Crystal record: NaLiFe2Bi2 (P4mm)

NaLiFe2Bi2 was built from NaLiFe2As2 (P4mm; itself made from NaFeAs by substitution) by replacing As by Bi.

Method
VASP relaxed the cell in PBEsol, with PBE PAW potentials (Li_sv, Na_pv, Fe, Bi_d), a 520 eV cutoff, Gaussian smearing of 0.1 eV. That geometry also served for MS2 (VASP). A copy was also relaxed with the machine-learned potential MACE-MPA-0.

Computing times, on virtual CPUs of a shared server
Method | k-points | One run
PBEsol (VASP) | 9×9×5 | 2.9 min on 2 CPUs
MS2 (VASP) | 9×9×5 | 6.7 min on 2 CPUs
MACE-MPA-0 | n/a | under 1 s on 1 CPU
One run is the wall time to compute the 6-atom cell from scratch, at fixed geometry with those k-points, plus any analysis of its bands, orbitals and charges, which differs between methods.

The cell's proportions changed by 32% as it relaxed. The density of states is a broadened average over interpolated bands, and can be 20% or more from the value at the Fermi level itself. Bulk NaLiFe2Bi2 was computed with parallel spins. At its relaxed geometry under PBEsol, one antiparallel start ends about 245 meV per magnetic atom higher, and no other order was tried.

Properties
Property | PBEsol | MACE-MPA-0 | MS2
Formation energy (eV/atom) | 0.042 | 0.077 | n/a
Spin moment per atom (μB) | 0.83 | n/a | 0.69
Volume per atom (Å³) | 21.40 | 22.41 | n/a
Density of states at E_F (states/eV per atom) | 0.36 | n/a | 0.38

It has no band gap in PBEsol, and the states at the Fermi level are mainly Fe d.

Stability
At 0 K, MACE-MPA-0 finds a vibration that is very soft or unstable. In PBEsol it is unstable against its elements.

Structure
The crystal is tetragonal (P4mm). Its primitive cell in extended XYZ format, in Å:
6
Lattice="3.8131 0 0 0 -3.8131 0 0 0 -8.8303" pbc="T T T"
Li 1.907 -1.907 -2.303
Na 0 0 -5.397
Fe 0 -1.907 -0.269
Fe 1.907 0 -0.269
Bi 1.907 -1.907 -7.184
Bi 0 0 -2.238